Relaxed structures: ZrHf3Si4

The Hf and Zr atoms of ZrHf3Si4 were arranged in different patterns on the sites that they share. All patterns used one cell of 16 atoms with 8 of these sites, and the atoms and the lattice relaxed.

ZrHf3Si4 (Cmc21), Cmc21 order with 40% unlike pairs, relaxed in r2SCAN (VASP):
{"group": "Cmc2_1", "cell": {"a": 7.552, "b": 10.491, "c": 6.895}, "sites": [["Hf", "4a", 0, 0.0622, 0.3248], ["Hf", "8b", 0.2493, 0.1877, 0.6754], ["Si", "4a", 0, 0.1938, 0.958], ["Si", "4a", 0, 0.3049, 0.4563], ["Si", "8b", 0.2486, 0.056, 0.0428], ["Zr", "4a", 0, 0.4377, 0.8246]]}

ZrHf3Si4 (Cmc21), Cmc21 order with 40% unlike pairs, relaxed in PBEsol (VASP):
{"group": "Cmc2_1", "cell": {"a": 7.525, "b": 10.445, "c": 6.853}, "sites": [["Hf", "4a", 0, 0.0621, 0.3248], ["Hf", "8b", 0.2494, 0.1879, 0.6754], ["Si", "4a", 0, 0.1946, 0.9578], ["Si", "4a", 0, 0.3046, 0.4563], ["Si", "8b", 0.2489, 0.0554, 0.0429], ["Zr", "4a", 0, 0.4379, 0.8245]]}

ZrHf3Si4 (Cmc21), Cmc21 order with 50% unlike pairs, relaxed in r2SCAN (VASP):
{"group": "Cmc2_1", "cell": {"a": 7.551, "b": 10.491, "c": 6.896}, "sites": [["Hf", "4a", 0, 0.3123, 0.3238], ["Hf", "8b", 0.2498, 0.4377, 0.6746], ["Si", "4a", 0, 0.0563, 0.4563], ["Si", "4a", 0, 0.4452, 0.9564], ["Si", "8b", 0.2499, 0.306, 0.042], ["Zr", "4a", 0, 0.1877, 0.8241]]}

ZrHf3Si4 (Cmc21), Cmc21 order with 50% unlike pairs, relaxed in PBEsol (VASP):
{"group": "Cmc2_1", "cell": {"a": 7.525, "b": 10.445, "c": 6.854}, "sites": [["Hf", "4a", 0, 0.3121, 0.3237], ["Hf", "8b", 0.2498, 0.438, 0.6747], ["Si", "4a", 0, 0.0556, 0.4562], ["Si", "4a", 0, 0.4456, 0.9564], ["Si", "8b", 0.2499, 0.3054, 0.0421], ["Zr", "4a", 0, 0.1879, 0.8239]]}

ZrHf3Si4 (Pm), relaxed in PBEsol (VASP):
{"group": "Pm", "cell": {"a": 5.222, "b": 3.763, "c": 6.854, "beta": 90.1}, "sites": [["Hf", "1a", 0.8764, 0, 0.324], ["Hf", "1b", 0.3772, 0.5, 0.1753], ["Hf", "1b", 0.6253, 0.5, 0.674], ["Si", "1a", 0.3912, 0, 0.4557], ["Si", "1a", 0.6112, 0, 0.957], ["Si", "1b", 0.1112, 0.5, 0.5407], ["Si", "1b", 0.8898, 0.5, 0.0434], ["Zr", "1a", 0.1247, 0, 0.8236]]}

ZrHf3Si4 (Pc), relaxed in PBEsol (VASP):
{"group": "Pc", "cell": {"a": 6.437, "b": 6.854, "c": 6.436, "beta": 108.46}, "sites": [["Hf", "2a", 0.0621, 0.4255, 0.4371], ["Hf", "2a", 0.5629, 0.4258, 0.9379], ["Hf", "2a", 0.9386, 0.0748, 0.0618], ["Si", "2a", 0.1942, 0.2085, 0.8047], ["Si", "2a", 0.3052, 0.2943, 0.1938], ["Si", "2a", 0.6964, 0.2078, 0.3048], ["Si", "2a", 0.806, 0.2935, 0.695], ["Zr", "2a", 0.4382, 0.0748, 0.5614]]}
